Computed properties of Co2Ag3Cu2 (C2/m)

The starting structure is that of Ag (Fm-3m), with 2/7 of the Ag replaced by Cu and 2/7 of the Ag replaced by Co in one ordered arrangement.

How was it computed?
The geometry is from PBEsol (VASP, 500 eV cutoff) under symmetry constraints. Single-point runs followed with TM (VASP). Values from the machine-learned potential MACE-MPA-0 follow a separate relaxation.

Computing times, on virtual CPUs of a shared Intel Xeon server
Method | k-points | One run
PBEsol (VASP) | 10×10×6 | not given
TM (VASP) | 10×10×6 | not given
MACE-MPA-0 | n/a | under 1 s on 1 CPU
PBEsol+DMFT (w2dynamics) | 10×10×6 | 10 min on 8 CPUs
One run is the wall time to compute the 7-atom cell from scratch, at fixed geometry with those k-points, plus any analysis of its bands, orbitals and charges, which differs between methods. DMFT's k-points and times are for primitive cells, which can have fewer atoms, and one run covers its bands and all the iterations of its loop.

TM is Tao and Mo's meta-GGA, which comes from an expansion of the density matrix. The density of states is a broadened average over interpolated bands, and can be 20% or more from the value at the Fermi level itself. The spins were started parallel, and another order may lie lower.

What does the calculation predict?
Property | PBEsol | MACE-MPA-0 | TM
Formation energy (eV/atom) | 0.293 | 0.291 | n/a
Spin moment per atom (μB) | 0.46 | n/a | 0.51
Volume per atom (Å³) | 13.51 | 14.45 | n/a
Bulk modulus (GPa) | n/a | 107 | n/a
Density of states at E_F (states/eV per atom) | 0.98 | n/a | 0.63

It has no band gap in PBEsol, and the states at the Fermi level are mainly Co d. Dynamical mean-field theory (PBEsol+DMFT in w2dynamics; U = 7.3 eV and J = 0.88 eV on Co d) describes the paramagnet at 600 K. Such results depend on U and J. The paramagnet is a metal whose quasiparticles are damped, so its mass enhancement is rough. It has a mass enhancement of 4.7 and unscreened d moments of up to 1.3 μB.

What is known of its stability?
At 0 K, MACE-MPA-0 finds no imaginary vibration in a supercell of 56 atoms. In PBEsol it is unstable against its elements.

Where are the atoms?
data_Co2Ag3Cu2
_symmetry_space_group_name_H-M 'C2/m'
_symmetry_Int_Tables_number 12
_cell_length_a 8.443
_cell_length_b 3.839
_cell_length_c 5.882
_cell_angle_alpha 90
_cell_angle_beta 97.13
_cell_angle_gamma 90
loop_
_atom_site_label
_atom_site_fract_x
_atom_site_fract_y
_atom_site_fract_z
Co1 0.0706 0 0.6729
Cu1 0.3639 0 0.5688
Ag1 0.2132 0 0.1616
Ag2 0 0.5 0